Relaxed structures: HfNbV2O8

In HfNbV2O8, the spins of the V atoms were started parallel, alternating in sign from one plane of V to the next, or absent. Indices refer to the conventional cell of the ordered crystal (P2). The atoms, the lattice and the sizes of the moments relaxed in each state.

HfNbV2O8 (P2), spins ferromagnetic, relaxed in PBE:
{"group": "P2", "cell": {"a": 5.51, "b": 5.503, "c": 5.652, "beta": 118.91}, "sites": [["Hf", "1d", 0.5, 0.7423, 0.5], ["Nb", "1a", 0, 0.0057, 0], ["O", "2e", 0.198, 0.0038, 0.4094], ["O", "2e", 0.2011, 0.2567, 0.9095], ["O", "2e", 0.2867, 0.7544, 0.0726], ["O", "2e", 0.2959, 0.4846, 0.6012], ["V", "1b", 0, 0.2589, 0.5], ["V", "1c", 0.5, 0.4942, 0]]}

HfNbV2O8 (P2), spins alternating (001) planes, relaxed in PBE:
{"group": "P2", "cell": {"a": 5.502, "b": 5.49, "c": 5.67, "beta": 118.75}, "sites": [["Hf", "1d", 0.5, 0.7449, 0.5], ["Nb", "1a", 0, 0.0025, 0], ["O", "2e", 0.1939, 0.0036, 0.4069], ["O", "2e", 0.2022, 0.2579, 0.9124], ["O", "2e", 0.2892, 0.7545, 0.0741], ["O", "2e", 0.2948, 0.483, 0.5949], ["V", "1b", 0, 0.266, 0.5], ["V", "1c", 0.5, 0.4884, 0]]}

HfNbV2O8 (P2), no spin, relaxed in PBE:
{"group": "P2", "cell": {"a": 5.493, "b": 5.5, "c": 5.624, "beta": 118.97}, "sites": [["Hf", "1d", 0.5, 0.7418, 0.5], ["Nb", "1a", 0, 0.0049, 0], ["O", "2e", 0.2, 0.0063, 0.4112], ["O", "2e", 0.2035, 0.2571, 0.9083], ["O", "2e", 0.2864, 0.7508, 0.0701], ["O", "2e", 0.2938, 0.485, 0.6024], ["V", "1b", 0, 0.2575, 0.5], ["V", "1c", 0.5, 0.4974, 0]]}
